YAg2Al2 (P4/nmm)

The starting structure is a calculated one from the Alexandria database (agm002328241).

r2SCAN: meta-GGA DFT (VASP), gave the structure
HSE06: hybrid DFT (VASP), at the r2SCAN geometry
PBEsol: plane-wave DFT (GPAW), relaxed for itself
PET-OMAD-S: machine-learned potential, relaxed for itself

Computing times, on virtual CPUs of a shared Intel Xeon server
Method | k-points | One run
r2SCAN (VASP) | 7×7×3 | not given
r2SCAN (GPAW) | 7×7×3 | 2.1 min on 8 CPUs
PBEsol (GPAW) | 7×7×3 | 1.7 min on 4 CPUs
HSE06 (VASP) | 8×8×4 | not given
PET-OMAD-S | n/a | under 1 s on 1 CPU
One run is the wall time to compute the 10-atom cell from scratch, at fixed geometry with those k-points, plus any analysis of its bands, orbitals and charges, which differs between methods. HSE06 (VASP) takes its exact exchange from every second k-point along each axis.

HSE06 tends to make a metal's bands too wide and its moments too large, so a GGA is often nearer to measurement. The density of states is a broadened average over interpolated bands, and can be 20% or more from the value at the Fermi level itself.

Property | r2SCAN | HSE06 | PBEsol | PET-OMAD-S
Formation energy (eV/atom) | −0.360 | n/a | −0.371 | −0.368
Volume per atom (Å³) | 19.76 | n/a | 19.36 | 19.29
Bulk modulus (GPa) | n/a | n/a | n/a | 88
Density of states at E_F (states/eV per atom) | 0.47 | 0.36 | 0.52 | n/a

It has no band gap in r2SCAN. It has none in HSE06 either.

At 0 K, PET-OMAD-S finds no imaginary vibration in a supercell of 40 atoms.

The crystal is tetragonal (P4/nmm). Its primitive cell in JSON:
{"lattice_angstrom": [[0.0002, -4.2674, 0.0], [4.2674, -0.0002, 0.0], [0.0, 0.0, 10.8497]], "species": ["Al", "Al", "Al", "Al", "Y", "Y", "Ag", "Ag", "Ag", "Ag"], "fractional": [[0.0, 0.0, 0.5], [0.5, 0.5, 0.5], [0.0, 0.5, 0.8643], [0.5, 0.0, 0.1357], [0.0, 0.5, 0.2524], [0.5, 0.0, 0.7476], [0.0, 0.0, 0.0], [0.5, 0.5, 0.0], [0.0, 0.5, 0.6354], [0.5, 0.0, 0.3646]]}